Relaxed structures: AgCuS

Films of AgCuS with (010) faces were cut to different thicknesses. Each has the bulk's composition, and bare surfaces. The in-plane lattice was held at the bulk's, and all atoms relaxed.

AgCuS (Cmcm), relaxed in PBE (GPAW):
{"group": "Cmcm", "cell": {"a": 3.985, "b": 6.861, "c": 8.47}, "sites": [["Ag", "4a", 0, 0, 0], ["Cu", "4c", 0, 0.4855, 0.75], ["S", "4c", 0, 0.177, 0.25]]}

The (010) surface of AgCuS (Cmcm), 3.4 Å film, relaxed in PBE (GPAW):
6
Lattice="3.9853 0 0 0 8.4679 0 0 0 15.4245" pbc="T T F"
S 1.993 6.61 6.491
Cu 0 6.61 7.244
Ag 1.993 0.259 7.712
Ag 1.993 4.493 7.712
Cu 0 2.376 8.181
S 1.993 2.376 8.933

The (010) surface of AgCuS (Cmcm), 6.8 Å film, relaxed in PBE (GPAW):
12
Lattice="3.9853 0 0 0 8.4679 0 0 0 18.8447" pbc="T T F"
S 1.993 6.61 6.463
Cu 0 6.61 7.468
Ag 1.993 0.245 7.675
Ag 1.993 4.508 7.675
Cu 0 2.376 8.098
S 1.993 2.376 8.891
S 0 6.61 9.953
Cu 1.993 6.61 10.747
Ag 0 0.274 11.17
Ag 0 4.479 11.17
Cu 1.993 2.376 11.376
S 0 2.376 12.382

The (010) surface of AgCuS (Cmcm), 10.3 Å film, relaxed in PBE (GPAW):
18
Lattice="3.9853 0 0 0 8.4679 0 0 0 22.2649" pbc="T T F"
S 1.993 6.61 6.455
Cu 0 6.61 7.493
Ag 1.993 0.222 7.701
Ag 1.993 4.531 7.701
Cu 0 2.376 8.099
S 1.993 2.376 8.884
S 0 6.61 9.923
Cu 1.993 6.61 10.993
Ag 0 0.259 11.132
Ag 0 4.493 11.132
Cu 1.993 2.376 11.271
S 0 2.376 12.342
S 1.993 6.61 13.381
Cu 0 6.61 14.166
Ag 1.993 0.297 14.564
Ag 1.993 4.456 14.564
Cu 0 2.376 14.771
S 1.993 2.376 15.81

The (010) surface of AgCuS (Cmcm), 13.7 Å film, relaxed in PBE (GPAW):
24
Lattice="3.9853 0 0 0 8.4679 0 0 0 25.6851" pbc="T T F"
S 1.993 6.61 6.448
Cu 0 6.61 7.49
Ag 1.993 0.216 7.707
Ag 1.993 4.537 7.707
Cu 0 2.376 8.102
S 1.993 2.376 8.882
S 0 6.61 9.909
Cu 1.993 6.61 11.009
Ag 0 0.236 11.158
Cu 1.993 2.376 11.247
Ag 0 4.517 11.158
S 0 2.376 12.327
S 1.993 6.61 13.358
Cu 0 6.61 14.438
Ag 1.993 0.283 14.527
Ag 1.993 4.469 14.527
Cu 0 2.376 14.676
S 1.993 2.376 15.776
S 0 6.61 16.803
Cu 1.993 6.61 17.584
Ag 0 0.303 17.978
Ag 0 4.45 17.978
Cu 1.993 2.376 18.195
S 0 2.376 19.237
